Relaxed structures: RhCoNiAl3

In RhCoNiAl3, one Rh atom in 4 was replaced by Cu or Pt. All runs used one cell of 24 atoms, in which the atoms and the lattice relaxed.

Cu substituting for Rh in RhCoNiAl3 (P4mm), 1 in 4, spin-polarized, relaxed in PBEsol (VASP):
{"group": "I4mm", "cell": {"a": 5.759, "c": 17.456}, "sites": [["Al", "8c", 0.2479, 0.2479, 0.9113], ["Al", "8c", 0.2497, 0.2497, 0.7487], ["Al", "8c", 0.2498, 0.2498, 0.59], ["Co", "2a", 0, 0, 0.17], ["Co", "2a", 0, 0, 0.6683], ["Co", "4b", 0, 0.5, 0.169], ["Cu", "2a", 0, 0, 0.0026], ["Ni", "2a", 0, 0, 0.3317], ["Ni", "2a", 0, 0, 0.8283], ["Ni", "4b", 0, 0.5, 0.3309], ["Rh", "2a", 0, 0, 0.4992], ["Rh", "4b", 0, 0.5, 0.0001]]}

Pt substituting for Rh in RhCoNiAl3 (P4mm), 1 in 4, spin-polarized, relaxed in PBEsol (VASP):
{"group": "I4mm", "cell": {"a": 5.801, "c": 17.37}, "sites": [["Al", "8c", 0.2471, 0.2471, 0.591], ["Al", "8c", 0.2473, 0.2473, 0.4103], ["Al", "8c", 0.25, 0.25, 0.7488], ["Co", "2a", 0, 0, 0.1688], ["Co", "2a", 0, 0, 0.6701], ["Co", "4b", 0, 0.5, 0.1693], ["Ni", "2a", 0, 0, 0.3298], ["Ni", "2a", 0, 0, 0.831], ["Ni", "4b", 0, 0.5, 0.3309], ["Pt", "2a", 0, 0, 0.0001], ["Rh", "2a", 0, 0, 0.4999], ["Rh", "4b", 0, 0.5, 0.4998]]}
